Triclinic TiTeSe4O12 from first principles

TiTeSe4O12 was modelled from TeSe2O6 (P21/c) by replacing 50% of the Te by Ti in an ordered pattern.

Method
r2SCAN: meta-GGA DFT (VASP), gave the structure
HSE06: hybrid DFT (VASP), at the r2SCAN geometry

Computing times, on virtual CPUs of a shared Intel Xeon server
Method | k-points | One run
r2SCAN (VASP) | 5×3×3 | not given
MS2 (GPAW) | 5×3×3 | 12 min on 8 CPUs
mBEEF (VASP) | 5×3×3 | not given
PBE0-1/3 (VASP) | 3×2×2 | not given
HSE06 (VASP) | 3×2×2 | not given
HSE06+BSE (VASP) | 6×3×4 | not given
One run is the wall time to compute the 18-atom cell from scratch, at fixed geometry with those k-points, plus any analysis of its bands, orbitals and charges, which differs between methods. The time of a method with +BSE in its name includes its semilocal bands and screening, but not the run whose gap it borrows.

Spin-orbit coupling is left out of the properties listed below, though the crystal holds Te. Optical values are for the mean permittivity over polarisations, from direct transitions, broadened by 0.1 eV or more, and lack excitons, local fields and phonons. They have a k-mesh of their own (8×4×4), which can leave them a few per cent off. For HSE06 they come from the transitions of r2SCAN, all moved by the difference between the direct gaps, which can jump by a few tenths of an eV where that gap changes its k-point or its bands. The onset of absorption is not the band gap. In tests on known crystals, it was typically 23% too low in PBEsol and 8% too low in r2SCAN, but 9% too high with the hybrid HSE06.

Structure
data_TiTeSe4O12
_symmetry_space_group_name_H-M 'P-1'
_symmetry_Int_Tables_number 2
_cell_length_a 4.817
_cell_length_b 6.952
_cell_length_c 8.623
_cell_angle_alpha 90.21
_cell_angle_beta 91.57
_cell_angle_gamma 109.97
loop_
_atom_site_label
_atom_site_fract_x
_atom_site_fract_y
_atom_site_fract_z
O1 0.1352 0.2578 0.4719
O2 0.667 0.7188 0.0727
O3 0.3847 0.6489 0.3374
O4 0.9608 0.2038 0.1781
O5 0.3052 0.9118 0.1495
O6 0.705 0.385 0.3527
Se1 0.818 0.1771 0.3619
Se2 0.3202 0.667 0.1437
Ti1 0.5 0.5 0.5
Te1 0 0 0

Properties
Property | Method and value
Band gap (eV) | r2SCAN gives 2.10, HSE06 gives 3.03
Formation energy (eV/atom) | r2SCAN gives −1.242
Volume per atom (Å³) | r2SCAN gives 15.07
Onset of strong absorption (10 per μm), in eV | r2SCAN gives 3.30, HSE06 gives 4.20

In r2SCAN the valence edge is mainly O p and Te s; the conduction edge is mainly Ti d. PBE0-1/3 typically makes a semiconductor's gap 1.1 eV too wide. The hybrid PBE0-1/3 in the program VASP disagrees on the band gap, giving 4.41 eV. The machine-learned potential MACE-MPA-0 disagrees on the volume per atom, giving 16.15 Å³. Excitons were added by the Bethe-Salpeter equation (HSE06+BSE, in VASP), on r2SCAN bands moved rigidly to the gap of HSE06. The equation's k-mesh and limited bands can put its refractive index 5% off, or 10% near the absorption edge. HSE06's gap is often 1 to 3 eV too narrow in a wide-gap crystal, and about 1 eV in a thin film, which puts the excitons too low by as much, and an index up to 15% too high. In HSE06+BSE, the mean refractive index at 589 nm is 2.41.

Stability
At 0 K, the machine-learned potential MACE-MPA-0 finds it unstable, with imaginary vibration at the zone centre (down to 90i cm⁻¹).